Relaxed structures: Pb4SSe3

The crystal structure of Pb4SSe3 was changed from Pmm2 to Pm or P4/mmm. The composition was held, and the atoms and the lattice relaxed within each structure's symmetry.

Pb4SSe3 (Pmm2), started as Pmm2, relaxed in LDA (CP2K):
{"group": "Pmm2", "cell": {"a": 4.205, "b": 11.937, "c": 4.214}, "sites": [["Pb", "1a", 0, 0, 0.2563], ["Pb", "1b", 0, 0.5, 0.269], ["Pb", "2h", 0.5, 0.255, 0.7546], ["S", "1d", 0.5, 0.5, 0.7354], ["Se", "1c", 0.5, 0, 0.7441], ["Se", "2g", 0, 0.2509, 0.2431]]}

Pb4SSe3 (P4/mmm), relaxed in r2SCAN+rVV10 (VASP):
{"group": "P4/mmm", "cell": {"a": 4.311, "c": 12.222}, "sites": [["Pb", "1c", 0.5, 0.5, 0], ["Pb", "1d", 0.5, 0.5, 0.5], ["Pb", "2g", 0, 0, 0.255], ["S", "1b", 0, 0, 0.5], ["Se", "1a", 0, 0, 0], ["Se", "2h", 0.5, 0.5, 0.2512]]}

Pb4SSe3 (P4/mmm), relaxed in rev-vdW-DF2 (VASP):
{"group": "P4/mmm", "cell": {"a": 4.325, "c": 12.266}, "sites": [["Pb", "1c", 0.5, 0.5, 0], ["Pb", "1d", 0.5, 0.5, 0.5], ["Pb", "2g", 0, 0, 0.255], ["S", "1b", 0, 0, 0.5], ["Se", "1a", 0, 0, 0], ["Se", "2h", 0.5, 0.5, 0.2511]]}

Pb4SSe3 (P4/mmm), relaxed in LDA (CP2K):
{"group": "P4/mmm", "cell": {"a": 4.205, "c": 11.937}, "sites": [["Pb", "1c", 0.5, 0.5, 0], ["Pb", "1d", 0.5, 0.5, 0.5], ["Pb", "2g", 0, 0, 0.2552], ["S", "1b", 0, 0, 0.5], ["Se", "1a", 0, 0, 0], ["Se", "2h", 0.5, 0.5, 0.2509]]}
